Y2PdAuAl4 (Amm2)

The starting structure is a calculated one from the Open Quantum Materials Database.

Method
Structure relaxed by r2SCAN in our DFT code. Relaxed separately: PBEsol (our DFT code) and the machine-learned potential PET-OMat-S.

Computing times, on virtual CPUs of a shared AMD EPYC server
Method | k-points | One run
r2SCAN (our DFT code) | 6×10×10 | 2 min on 1 CPU
PBEsol (our DFT code) | 6×10×10 | 84 s on 1 CPU
OFR2 (VASP) | 6×10×10 | not given
LAK (VASP) | 6×10×10 | not given
HSE06 (our DFT code) | 5×8×8 | 1.8 min on 6 CPUs
HSEsol (our DFT code) | 5×8×8 | 1.8 min on 6 CPUs
PET-OMat-S | n/a | under 1 s on 1 CPU
One run is the wall time to compute the 8-atom cell from scratch, at fixed geometry with those k-points, plus any analysis of its bands, orbitals and charges, which differs between methods.

The resistivity is only the part that phonons cause in a perfect, ordered crystal, by the Boltzmann equation with harmonic phonons and no thermal expansion. In tests, half of 74 compounds measured 1.1 to 2 times r2SCAN's value, or 1.2 to 2.1 times PBEsol's, in part from their defects. A quarter measured more, carbides often several times as much, and a few about a third less than was computed. Spin-orbit coupling is left out, and can matter with Au: in tests with Ta, W, Re, Ir and Pt, leaving it out put the resistivity 4 to 36% low. The mean over directions is the inverse of the mean conductivity, and is near a polycrystal's value.

Structure
data_Y2PdAuAl4
_symmetry_space_group_name_H-M 'Amm2'
_symmetry_Int_Tables_number 38
_cell_length_a 6.835
_cell_length_b 4.361
_cell_length_c 10.262
_cell_angle_alpha 90
_cell_angle_beta 90
_cell_angle_gamma 90
loop_
_atom_site_label
_atom_site_fract_x
_atom_site_fract_y
_atom_site_fract_z
Al1 0.1932 0 0.7112
Al2 0.2991 0 0.4369
Y1 0 0 0.0005
Y2 0.5 0 0.1513
Pd1 0 0 0.2827
Au1 0.5 0 0.8661

Properties
Method | Formation energy (eV/atom) | Volume per atom (Å³) | Resistivity from phonons at 300 K (mean over directions), in μΩ cm | Bulk modulus (GPa)
r2SCAN | −0.808 | 19.12 | 24.9 | n/a
PBEsol | −0.780 | 18.74 | 24.4 | 104
PET-OMat-S | −0.751 | 19.32 | n/a | 93

It has no band gap in r2SCAN. It has none in HSE06 or HSEsol either.

Stability
At 0 K, r2SCAN finds no imaginary vibration in a supercell of 144 atoms.